Relaxed structures: Ba2SnPbO6

Hydrostatic pressure was applied to Ba2SnPbO6. The atoms and the lattice relaxed at each pressure.

Ba2SnPbO6 (P4/mmm), unstable to distortion according to a learned potential, relaxed in BLYP (SIESTA):
{"group": "P4/mmm", "cell": {"a": 4.377, "c": 8.77}, "sites": [["Ba", "2h", 0.5, 0.5, 0.2567], ["O", "2e", 0, 0.5, 0.5], ["O", "2f", 0, 0.5, 0], ["O", "2g", 0, 0, 0.2609], ["Pb", "1a", 0, 0, 0], ["Sn", "1b", 0, 0, 0.5]]}

Ba2SnPbO6 (P4/mmm), at 4 GPa, relaxed in r2SCAN (VASP):
{"group": "P4/mmm", "cell": {"a": 4.176, "c": 8.366}, "sites": [["Ba", "2h", 0.5, 0.5, 0.2553], ["O", "2e", 0, 0.5, 0.5], ["O", "2f", 0, 0.5, 0], ["O", "2g", 0, 0, 0.2582], ["Pb", "1a", 0, 0, 0], ["Sn", "1b", 0, 0, 0.5]]}

Ba2SnPbO6 (P4/mmm), at 4 GPa, relaxed in PBEsol (VASP):
{"group": "P4/mmm", "cell": {"a": 4.164, "c": 8.337}, "sites": [["Ba", "2h", 0.5, 0.5, 0.2554], ["O", "2e", 0, 0.5, 0.5], ["O", "2f", 0, 0.5, 0], ["O", "2g", 0, 0, 0.2578], ["Pb", "1a", 0, 0, 0], ["Sn", "1b", 0, 0, 0.5]]}

Ba2SnPbO6 (P4/mmm), at 4 GPa, relaxed in BLYP (SIESTA):
{"group": "P4/mmm", "cell": {"a": 4.319, "c": 8.645}, "sites": [["Ba", "2h", 0.5, 0.5, 0.256], ["O", "2e", 0, 0.5, 0.5], ["O", "2f", 0, 0.5, 0], ["O", "2g", 0, 0, 0.2596], ["Pb", "1a", 0, 0, 0], ["Sn", "1b", 0, 0, 0.5]]}

Ba2SnPbO6 (P4/mmm), at 8 GPa, relaxed in r2SCAN (VASP):
{"group": "P4/mmm", "cell": {"a": 4.143, "c": 8.296}, "sites": [["Ba", "2h", 0.5, 0.5, 0.2548], ["O", "2e", 0, 0.5, 0.5], ["O", "2f", 0, 0.5, 0], ["O", "2g", 0, 0, 0.2578], ["Pb", "1a", 0, 0, 0], ["Sn", "1b", 0, 0, 0.5]]}

Ba2SnPbO6 (P4/mmm), at 8 GPa, relaxed in PBEsol (VASP):
{"group": "P4/mmm", "cell": {"a": 4.13, "c": 8.267}, "sites": [["Ba", "2h", 0.5, 0.5, 0.255], ["O", "2e", 0, 0.5, 0.5], ["O", "2f", 0, 0.5, 0], ["O", "2g", 0, 0, 0.2575], ["Pb", "1a", 0, 0, 0], ["Sn", "1b", 0, 0, 0.5]]}

Ba2SnPbO6 (P4/mmm), at 8 GPa, relaxed in BLYP (SIESTA):
{"group": "P4/mmm", "cell": {"a": 4.27, "c": 8.547}, "sites": [["Ba", "2h", 0.5, 0.5, 0.2555], ["O", "2e", 0, 0.5, 0.5], ["O", "2f", 0, 0.5, 0], ["O", "2g", 0, 0, 0.2588], ["Pb", "1a", 0, 0, 0], ["Sn", "1b", 0, 0, 0.5]]}

Ba2SnPbO6 (P4/mmm), at 12 GPa, relaxed in r2SCAN (VASP):
{"group": "P4/mmm", "cell": {"a": 4.113, "c": 8.236}, "sites": [["Ba", "2h", 0.5, 0.5, 0.2545], ["O", "2e", 0, 0.5, 0.5], ["O", "2f", 0, 0.5, 0], ["O", "2g", 0, 0, 0.2575], ["Pb", "1a", 0, 0, 0], ["Sn", "1b", 0, 0, 0.5]]}

Ba2SnPbO6 (P4/mmm), at 12 GPa, relaxed in PBEsol (VASP):
{"group": "P4/mmm", "cell": {"a": 4.099, "c": 8.205}, "sites": [["Ba", "2h", 0.5, 0.5, 0.2547], ["O", "2e", 0, 0.5, 0.5], ["O", "2f", 0, 0.5, 0], ["O", "2g", 0, 0, 0.2572], ["Pb", "1a", 0, 0, 0], ["Sn", "1b", 0, 0, 0.5]]}

Ba2SnPbO6 (P4/mmm), at 12 GPa, relaxed in BLYP (SIESTA):
{"group": "P4/mmm", "cell": {"a": 4.228, "c": 8.461}, "sites": [["Ba", "2h", 0.5, 0.5, 0.2551], ["O", "2e", 0, 0.5, 0.5], ["O", "2f", 0, 0.5, 0], ["O", "2g", 0, 0, 0.2582], ["Pb", "1a", 0, 0, 0], ["Sn", "1b", 0, 0, 0.5]]}
